Crystal record: TlAuSe (Cmcm)

TlAuSe was built from KAuSe (Cmcm) by replacing K by Tl.

How was it computed?
VASP relaxed the cell in HSE06, with PBE PAW potentials (Se, Au, Tl_d), a 520 eV cutoff, Gaussian smearing of 0.02 eV, 25% exact exchange screened at 0.2 1/Å, and energies, forces and stresses corrected to twice the k-points along each axis by r2SCAN's change. A copy was also relaxed with r2SCAN (VASP).

Computing times, on virtual CPUs of a shared Intel Xeon server
Method | k-points | One run
HSE06 (VASP) | 4×4×3 | not given
r2SCAN (VASP) | 5×5×4 | not given
MS2 (GPAW) | 5×5×4 | 5.9 min on 8 CPUs
HSEsol (VASP) | 3×3×2 | not given
RPA@r2SCAN (VASP) | n/a | not given
One run is the wall time to compute the 6-atom cell from scratch, at fixed geometry with those k-points, plus any analysis of its bands, orbitals and charges, which differs between methods. Semilocal runs correct the energies, forces and stresses of HSE06 (VASP) for a coarse k-mesh, and a single run's time leaves them out. The RPA's time for a cell covers about twenty starts of its program, on the primitive cell and several k-meshes, which count as one run.

A machine-learned potential finds that this structure, once disturbed, distorts and gains at least 16 meV per atom. Spin-orbit coupling is left out of the properties listed below, though the crystal holds Tl. The HSE06 k-mesh is coarse, which can put its gap about 0.05 eV off.

Where are the atoms?
The crystal is orthorhombic (Cmcm). Its primitive cell in JSON:
{"lattice_angstrom": [[3.3291, -3.8905, 0.0], [3.3291, 3.8905, 0.0], [0.0, 0.0, 7.0691]], "species": ["Tl", "Tl", "Se", "Se", "Au", "Au"], "fractional": [[0.6611, 0.3389, 0.75], [0.3389, 0.6611, 0.25], [0.2159, 0.7841, 0.75], [0.7841, 0.2159, 0.25], [0.0, 0.0, 0.5], [0.0, 0.0, 0.0]]}

What does the calculation predict?
Property | HSE06 | r2SCAN
Band gap (eV) | 1.06 | 0.72
Formation energy (eV/atom) | −0.295 | −0.302
Volume per atom (Å³) | 30.52 | 29.62
Harmonic-mean electron mass (m_e) | n/a | 0.282

In HSE06 the gap is indirect; the conduction edge is mainly Tl p and Au p. LDA in the program GPAW disagrees on the band gap, giving 0.27 eV. PBEsol in the program Quantum ESPRESSO disagrees on the band gap, giving 0.31 eV. Local-orbital LDA in the program SIESTA has no result, as it relaxes the crystal to another structure.

What is known of its stability?
At 0 K, PBEsol in the program VASP finds a vibration that is very soft or unstable. The RPA's numerical error is about 5 meV per atom in a crystal with a clear gap and 15 in one without, or at times three times that, so it doesn't resolve smaller differences. In RPA@r2SCAN (VASP), at the HSE06 geometry, this crystal's formation energy from the elements is −0.250 eV/atom.